Relaxed structures: Zr2Pt3Se10

Sheets with different numbers of layers were taken from layered Zr2Pt3Se10, stacked as in the bulk. Each sheet stands free in vacuum, and its atoms and in-plane lattice relaxed.

Zr2Pt3Se10 (C2/m), relaxed in rVV10:
{"group": "C2/m", "cell": {"a": 13.765, "b": 3.807, "c": 13.783, "beta": 94.95}, "sites": [["Pt", "2b", 0, 0.5, 0], ["Pt", "4i", 0.1014, 0, 0.796], ["Se", "4i", 0.0266, 0.5, 0.6854], ["Se", "4i", 0.0544, 0, 0.1167], ["Se", "4i", 0.1286, 0, 0.481], ["Se", "4i", 0.1574, 0.5, 0.9135], ["Se", "4i", 0.2235, 0.5, 0.2669], ["Zr", "4i", 0.2005, 0.5, 0.6092]]}

Zr2Pt3Se10 (C2/m), relaxed in r2SCAN+rVV10:
{"group": "C2/m", "cell": {"a": 13.868, "b": 3.739, "c": 13.567, "beta": 93.83}, "sites": [["Pt", "2b", 0, 0.5, 0], ["Pt", "4i", 0.1005, 0, 0.7971], ["Se", "4i", 0.0287, 0.5, 0.6885], ["Se", "4i", 0.0516, 0, 0.1154], ["Se", "4i", 0.131, 0, 0.481], ["Se", "4i", 0.1537, 0.5, 0.9126], ["Se", "4i", 0.2284, 0.5, 0.266], ["Zr", "4i", 0.1995, 0.5, 0.6093]]}

A sheet of Zr2Pt3Se10 (C2/m), 1 layer, relaxed in r2SCAN+D3(BJ):
15
Lattice="15.768 0.004 0 -0.4434 3.709 0 0 0 16.3943" pbc="T T F"
Se 10.236 3.105 6.513
Se 7.166 0.857 6.657
Se 3.749 2.329 6.711
Se 1.052 0.126 6.889
Se 13.439 1.607 6.861
Zr 9.423 1.127 8.114
Pt 3.14 0.375 8.21
Pt -0.222 1.855 8.197
Pt 12.184 3.338 8.184
Zr 5.901 2.586 8.28
Se 1.886 2.106 9.533
Se 14.273 3.587 9.505
Se 11.576 1.384 9.683
Se 8.158 2.856 9.737
Se 5.088 0.608 9.881

A sheet of Zr2Pt3Se10 (C2/m), 1 layer, relaxed in rVV10:
15
Lattice="15.9862 -0.0001 0 -0.4505 3.7685 0 0 0 16.3943" pbc="T T F"
Se 10.348 3.148 6.476
Se 7.26 0.868 6.639
Se 3.833 2.369 6.676
Se 13.612 1.627 6.831
Se 1.076 0.129 6.858
Zr 9.545 1.141 8.105
Pt 3.208 0.383 8.208
Pt -0.225 1.884 8.197
Pt 12.328 3.385 8.187
Zr 5.991 2.627 8.289
Se 14.459 3.64 9.536
Se 1.923 2.141 9.563
Se 11.703 1.399 9.718
Se 8.276 2.901 9.755
Se 5.188 0.62 9.918

A sheet of Zr2Pt3Se10 (C2/m), 1 layer, relaxed in r2SCAN+rVV10:
15
Lattice="15.7495 0.0028 0 -0.4431 3.7069 0 0 0 16.3943" pbc="T T F"
Se 10.225 3.102 6.509
Se 7.156 0.855 6.658
Se 3.742 2.327 6.712
Se 1.052 0.126 6.89
Se 13.422 1.605 6.86
Zr 9.414 1.125 8.112
Pt 3.138 0.375 8.211
Pt -0.222 1.853 8.197
Pt 12.169 3.335 8.183
Zr 5.892 2.584 8.282
Se 1.884 2.105 9.535
Se 14.255 3.584 9.504
Se 11.564 1.382 9.683
Se 8.151 2.854 9.736
Se 5.082 0.608 9.886

A sheet of Zr2Pt3Se10 (C2/m), 2 layers, relaxed in r2SCAN+D3(BJ):
30
Lattice="15.7667 0.0028 0 -0.4436 3.7109 0 0 0 22.3259" pbc="T T F"
Se 10.255 3.108 6.486
Se 7.189 0.859 6.602
Se 3.733 2.328 6.679
Se 1.041 0.124 6.888
Se 13.441 1.607 6.877
Zr 9.449 1.13 8.083
Pt 3.142 0.376 8.19
Pt -0.222 1.855 8.207
Zr 5.913 2.589 8.207
Pt 12.178 3.338 8.194
Se 1.902 2.109 9.525
Se 14.275 3.588 9.509
Se 11.56 1.382 9.691
Se 8.157 2.857 9.688
Se 5.115 0.611 9.818
Se 13.835 1.654 12.508
Se 7.389 0.883 12.635
Se 10.349 3.119 12.638
Se 1.281 0.153 12.801
Se 4.231 2.388 12.817
Pt 3.405 0.407 14.119
Pt 0.041 1.887 14.136
Pt 6.328 2.638 14.132
Zr 12.593 3.387 14.119
Zr 9.501 1.136 14.243
Se 5.508 0.658 15.449
Se 2.142 2.138 15.438
Se 14.773 3.648 15.647
Se 11.761 1.406 15.723
Se 8.251 2.868 15.84

A sheet of Zr2Pt3Se10 (C2/m), 2 layers, relaxed in rVV10:
30
Lattice="16.0217 0.0004 0 -0.4514 3.7758 0 0 0 22.3259" pbc="T T F"
Se 10.418 3.16 6.464
Se 7.315 0.874 6.577
Se 3.805 2.37 6.68
Se 1.059 0.127 6.922
Se 13.66 1.633 6.91
Zr 9.612 1.149 8.077
Pt 3.215 0.384 8.237
Zr 6.032 2.636 8.196
Pt 12.352 3.392 8.248
Pt -0.225 1.888 8.278
Se 1.954 2.148 9.616
Se 14.492 3.647 9.605
Se 8.298 2.907 9.702
Se 11.696 1.398 9.767
Se 5.258 0.629 9.852
Se 13.998 1.673 12.474
Se 7.56 0.904 12.559
Se 10.506 3.171 12.624
Se 1.28 0.153 12.71
Se 4.312 2.43 12.721
Pt 3.459 0.414 14.048
Pt 0.02 1.917 14.089
Pt 6.452 2.686 14.078
Zr 12.773 3.442 14.13
Zr 9.644 1.153 14.249
Se 5.596 0.669 15.416
Se 2.176 2.175 15.404
Se 15 3.708 15.646
Se 11.941 1.428 15.749
Se 8.387 2.917 15.862

A sheet of Zr2Pt3Se10 (C2/m), 2 layers, relaxed in r2SCAN+rVV10:
30
Lattice="15.7548 0.0017 0 -0.4436 3.7105 0 0 0 22.3259" pbc="T T F"
Se 10.235 3.105 6.474
Se 7.175 0.858 6.596
Se 3.725 2.327 6.659
Se 1.034 0.124 6.862
Se 13.419 1.604 6.855
Zr 9.437 1.128 8.077
Pt 3.133 0.375 8.168
Pt 15.525 1.856 8.182
Zr 5.897 2.587 8.198
Pt 12.161 3.336 8.177
Se 1.891 2.108 9.503
Se 14.259 3.586 9.487
Se 11.553 1.381 9.681
Se 8.143 2.855 9.683
Se 5.096 0.609 9.811
Se 13.839 1.654 12.515
Se 7.382 0.883 12.645
Se 10.349 3.119 12.643
Se 1.289 0.154 12.823
Se 4.233 2.388 12.839
Pt 3.41 0.408 14.144
Pt 6.331 2.639 14.149
Zr 12.595 3.387 14.128
Zr 9.498 1.135 14.249
Pt 0.048 1.887 14.158
Se 5.516 0.659 15.471
Se 2.147 2.138 15.463
Se 11.76 1.406 15.73
Se 14.767 3.647 15.667
Se 8.257 2.869 15.852
